Relaxed structures: MgTiN2

Biaxial strain was applied to MgTiN2 in the (0001) plane. Positive strain is tensile. Indices refer to the conventional cell of the ordered crystal (R-3m). On the cubic axes of the simpler crystal in which Mg and Ti aren't told apart, (0001) is of the type {111}. The atoms and the rest of the lattice relaxed, so that the only stress is the imposed one.

MgTiN2 (R-3m), +1% biaxial strain in the (0001) plane, relaxed in HSE06 (VASP):
{"group": "R-3m", "cell": {"a": 3.028, "c": 14.85}, "sites": [["Mg", "3a", 0, 0, 0], ["N", "6c", 0, 0, 0.2425], ["Ti", "3b", 0, 0, 0.5]]}

MgTiN2 (R-3m), +1% biaxial strain in the (0001) plane, relaxed in PBEsol (Quantum ESPRESSO):
{"group": "R-3m", "cell": {"a": 3.029, "c": 14.847}, "sites": [["Mg", "3a", 0, 0, 0], ["N", "6c", 0, 0, 0.2427], ["Ti", "3b", 0, 0, 0.5]]}

MgTiN2 (R-3m), +1% biaxial strain in the (0001) plane, relaxed in r2SCAN (VASP):
{"group": "R-3m", "cell": {"a": 3.042, "c": 14.878}, "sites": [["Mg", "3a", 0, 0, 0], ["N", "6c", 0, 0, 0.2432], ["Ti", "3b", 0, 0, 0.5]]}

MgTiN2 (R-3m), +2% biaxial strain in the (0001) plane, relaxed in HSE06 (VASP):
{"group": "R-3m", "cell": {"a": 3.058, "c": 14.801}, "sites": [["Mg", "3a", 0, 0, 0], ["N", "6c", 0, 0, 0.2423], ["Ti", "3b", 0, 0, 0.5]]}

MgTiN2 (R-3m), +2% biaxial strain in the (0001) plane, relaxed in PBEsol (Quantum ESPRESSO):
{"group": "R-3m", "cell": {"a": 3.059, "c": 14.791}, "sites": [["Mg", "3a", 0, 0, 0], ["N", "6c", 0, 0, 0.2424], ["Ti", "3b", 0, 0, 0.5]]}

MgTiN2 (R-3m), +2% biaxial strain in the (0001) plane, relaxed in r2SCAN (VASP):
{"group": "R-3m", "cell": {"a": 3.072, "c": 14.827}, "sites": [["Mg", "3a", 0, 0, 0], ["N", "6c", 0, 0, 0.243], ["Ti", "3b", 0, 0, 0.5]]}

MgTiN2 (R-3m), +3% biaxial strain in the (0001) plane, relaxed in HSE06 (VASP):
{"group": "R-3m", "cell": {"a": 3.088, "c": 14.753}, "sites": [["Mg", "3a", 0, 0, 0], ["N", "6c", 0, 0, 0.2421], ["Ti", "3b", 0, 0, 0.5]]}

MgTiN2 (R-3m), +3% biaxial strain in the (0001) plane, relaxed in PBEsol (Quantum ESPRESSO):
{"group": "R-3m", "cell": {"a": 3.089, "c": 14.735}, "sites": [["Mg", "3a", 0, 0, 0], ["N", "6c", 0, 0, 0.2422], ["Ti", "3b", 0, 0, 0.5]]}

MgTiN2 (R-3m), +3% biaxial strain in the (0001) plane, relaxed in r2SCAN (VASP):
{"group": "R-3m", "cell": {"a": 3.102, "c": 14.777}, "sites": [["Mg", "3a", 0, 0, 0], ["N", "6c", 0, 0, 0.2428], ["Ti", "3b", 0, 0, 0.5]]}

MgTiN2 (R-3m), +3% biaxial strain in the (0001) plane, other dimensions held, relaxed in HSE06 (VASP):
{"group": "R-3m", "cell": {"a": 3.088, "c": 14.899}, "sites": [["Mg", "3a", 0, 0, 0], ["N", "6c", 0, 0, 0.2418], ["Ti", "3b", 0, 0, 0.5]]}

MgTiN2 (R-3m), +3% biaxial strain in the (0001) plane, other dimensions held, relaxed in PBEsol (Quantum ESPRESSO):
{"group": "R-3m", "cell": {"a": 3.089, "c": 14.903}, "sites": [["Mg", "3a", 0, 0, 0], ["N", "6c", 0, 0, 0.2419], ["Ti", "3b", 0, 0, 0.5]]}

MgTiN2 (R-3m), +3% biaxial strain in the (0001) plane, other dimensions held, relaxed in r2SCAN (VASP):
{"group": "R-3m", "cell": {"a": 3.102, "c": 14.929}, "sites": [["Mg", "3a", 0, 0, 0], ["N", "6c", 0, 0, 0.2425], ["Ti", "3b", 0, 0, 0.5]]}
